Relaxed structures: Ru2CoNi3Al6

Films of Ru2CoNi3Al6 with (010) faces were cut to different thicknesses. Each has the bulk's composition, and bare surfaces. Indices refer to the conventional cell of the ordered crystal (Cmmm). The in-plane lattice was held at the bulk's, and all atoms relaxed.

Ru2CoNi3Al6 (Cmmm), relaxed in r2SCAN+rVV10:
{"group": "Cmmm", "cell": {"a": 4.119, "b": 12.353, "c": 5.714}, "sites": [["Al", "4k", 0, 0, 0.2568], ["Al", "8n", 0, 0.3342, 0.2558], ["Co", "2c", 0, 0.5, 0.5], ["Ni", "2b", 0, 0.5, 0], ["Ni", "4j", 0, 0.1636, 0.5], ["Ru", "4i", 0, 0.1637, 0]]}

The (010) surface of Ru2CoNi3Al6 (Cmmm), 6.2 Å film, relaxed in PBE:
12
Lattice="5.7766 0 0 0 4.1661 0 0 0 17.1413" pbc="T T F"
Al 1.478 0 6.451
Al 4.299 0 6.451
Ru 0 2.083 6.549
Ni 2.888 2.083 6.634
Ni 0 0 8.571
Co 2.888 0 8.571
Al 1.442 2.083 8.571
Al 4.334 2.083 8.571
Ni 2.888 2.083 10.507
Ru 0 2.083 10.592
Al 1.478 0 10.69
Al 4.299 0 10.69

The (010) surface of Ru2CoNi3Al6 (Cmmm), 6.2 Å film, relaxed in r2SCAN+rVV10:
12
Lattice="5.7139 0 0 0 4.1192 0 0 0 17.1413" pbc="T T F"
Al 1.466 0 6.475
Al 4.248 0 6.475
Ru 0 2.06 6.567
Ni 2.857 2.06 6.667
Ni 0 0 8.571
Co 2.857 0 8.571
Al 1.425 2.06 8.571
Al 4.289 2.06 8.571
Ni 2.857 2.06 10.474
Ru 0 2.06 10.575
Al 1.466 0 10.666
Al 4.248 0 10.666

The (010) surface of Ru2CoNi3Al6 (Cmmm), 12.5 Å film, relaxed in PBE:
24
Lattice="5.7766 0 0 0 4.1661 0 0 0 23.3883" pbc="T T F"
Al 1.472 0 6.433
Al 4.305 0 6.433
Ru 0 2.083 6.556
Ni 2.888 2.083 6.619
Ni 0 0 8.595
Co 2.888 0 8.606
Al 1.461 2.083 8.55
Al 4.315 2.083 8.55
Al 1.475 0 10.644
Al 4.301 0 10.644
Ru 0 2.083 10.621
Ni 2.888 2.083 10.602
Al 1.475 2.083 12.744
Al 4.301 2.083 12.744
Ru 0 0 12.768
Ni 2.888 0 12.787
Al 1.461 0 14.838
Al 4.315 0 14.838
Ni 0 2.083 14.794
Co 2.888 2.083 14.782
Ru 0 0 16.833
Ni 2.888 0 16.77
Al 1.472 2.083 16.955
Al 4.305 2.083 16.955

The (010) surface of Ru2CoNi3Al6 (Cmmm), 12.5 Å film, relaxed in r2SCAN+rVV10:
24
Lattice="5.7139 0 0 0 4.1192 0 0 0 23.3883" pbc="T T F"
Al 1.462 0 6.495
Al 4.252 0 6.495
Ru 0 2.06 6.608
Ni 2.857 2.06 6.686
Ni 0 0 8.626
Co 2.857 0 8.639
Al 1.446 2.06 8.586
Al 4.268 2.06 8.586
Ru 0 2.06 10.631
Ni 2.857 2.06 10.615
Al 1.462 0 10.657
Al 4.252 0 10.657
Al 1.462 2.06 12.732
Al 4.252 2.06 12.732
Ru 0 0 12.758
Ni 2.857 0 12.774
Co 2.857 2.06 14.75
Al 1.446 0 14.803
Al 4.268 0 14.803
Ni 0 2.06 14.763
Ni 2.857 0 16.702
Ru 0 0 16.78
Al 1.462 2.06 16.893
Al 4.252 2.06 16.893

The (010) surface of Ru2CoNi3Al6 (Cmmm), 18.7 Å film, relaxed in PBE:
36
Lattice="5.7766 0 0 0 4.1661 0 0 0 29.6353" pbc="T T F"
Al 1.474 0 6.435
Al 4.303 0 6.435
Ru 0 2.083 6.558
Ni 2.888 2.083 6.62
Ni 0 0 8.597
Co 2.888 0 8.607
Al 1.462 2.083 8.552
Al 4.315 2.083 8.552
Al 1.476 0 10.64
Al 4.301 0 10.64
Ru 0 2.083 10.628
Ni 2.888 2.083 10.605
Al 1.476 2.083 12.745
Al 4.3 2.083 12.745
Ru 0 0 12.776
Ni 2.888 0 12.772
Al 1.482 0 14.818
Al 4.294 0 14.818
Ni 0 2.083 14.818
Co 2.888 2.083 14.818
Ru 0 0 16.86
Ni 2.888 0 16.864
Al 1.476 2.083 16.89
Al 4.3 2.083 16.89
Al 1.476 0 18.996
Al 4.301 0 18.996
Ru 0 2.083 19.007
Ni 2.888 2.083 19.03
Ni 0 0 21.039
Co 2.888 0 21.028
Al 1.462 2.083 21.084
Al 4.315 2.083 21.084
Ni 2.888 2.083 23.016
Ru 0 2.083 23.077
Al 1.474 0 23.201
Al 4.303 0 23.201

The (010) surface of Ru2CoNi3Al6 (Cmmm), 18.7 Å film, relaxed in r2SCAN+rVV10:
36
Lattice="5.7139 0 0 0 4.1192 0 0 0 29.6353" pbc="T T F"
Al 1.463 0 6.532
Al 4.251 0 6.532
Ru 0 2.06 6.645
Ni 2.857 2.06 6.723
Al 1.446 2.06 8.622
Al 4.268 2.06 8.622
Ni 0 0 8.663
Co 2.857 0 8.675
Al 1.462 0 10.689
Al 4.252 0 10.689
Ru 0 2.06 10.672
Ni 2.857 2.06 10.653
Ru 0 0 12.801
Ni 2.857 0 12.795
Al 1.462 2.06 12.766
Al 4.252 2.06 12.766
Al 1.468 0 14.818
Al 4.246 0 14.818
Ni 0 2.06 14.818
Co 2.857 2.06 14.818
Ru 0 0 16.835
Ni 2.857 0 16.84
Al 1.462 2.06 16.869
Al 4.252 2.06 16.869
Al 1.462 0 18.947
Al 4.252 0 18.947
Ru 0 2.06 18.964
Ni 2.857 2.06 18.982
Ni 0 0 20.972
Co 2.857 0 20.96
Al 1.446 2.06 21.014
Al 4.268 2.06 21.014
Ni 2.857 2.06 22.913
Ru 0 2.06 22.991
Al 1.463 0 23.104
Al 4.251 0 23.104
